Crystal record: Co7Pd3 (P3m1)

The starting structure is that of Co (P6_3/mmc), with 3/10 of the Co replaced by Pd in one ordered arrangement.

How was it computed?
VASP relaxed the cell in PBE, with PBE PAW potentials (Co, Pd), a 450 eV cutoff, Gaussian smearing of 0.1 eV. A copy was also relaxed with the machine-learned potential PET-OMat-S.

Computing times, on virtual CPUs of a shared server
Method | k-points | One run
PBE (VASP) | 14×14×2 | 3.4 min on 8 CPUs
PET-OMat-S | n/a | under 1 s on 1 CPU
One run is the wall time to compute the 10-atom cell from scratch, at fixed geometry with those k-points, plus any analysis of its bands, orbitals and charges, which differs between methods.

The spins were started parallel, and another order may lie lower.

What does the calculation predict?
Formation energy (eV/atom): PBE gives 0.081, PET-OMat-S gives 0.073
Spin moment per atom (μB): PBE gives 1.31
Volume per atom (Å³): PBE gives 12.41, PET-OMat-S gives 12.39
Bulk modulus (GPa): PET-OMat-S gives 179

It has no band gap in PBE, and the states at the Fermi level are mainly Co d and Pd d. The force field MEAM disagrees on the bulk modulus, giving 233 GPa.

What is known of its stability?
At 0 K, PET-OMat-S finds no imaginary vibration at the zone centre. In PBE it is unstable against its elements.

Where are the atoms?
data_Co7Pd3
_symmetry_space_group_name_H-M 'P3m1'
_symmetry_Int_Tables_number 156
_cell_length_a 2.623
_cell_length_b 2.623
_cell_length_c 20.835
_cell_angle_alpha 90
_cell_angle_beta 90
_cell_angle_gamma 120
loop_
_atom_site_label
_atom_site_fract_x
_atom_site_fract_y
_atom_site_fract_z
Co1 0.6667 0.3333 0.1614
Co2 0.3333 0.6667 0.2533
Co3 0.6667 0.3333 0.3489
Co4 0.3333 0.6667 0.4406
Co5 0.3333 0.6667 0.6514
Co6 0.6667 0.3333 0.7423
Co7 0.6667 0.3333 0.9521
Pd1 0.3333 0.6667 0.0565
Pd2 0.6667 0.3333 0.5458
Pd3 0.3333 0.6667 0.8476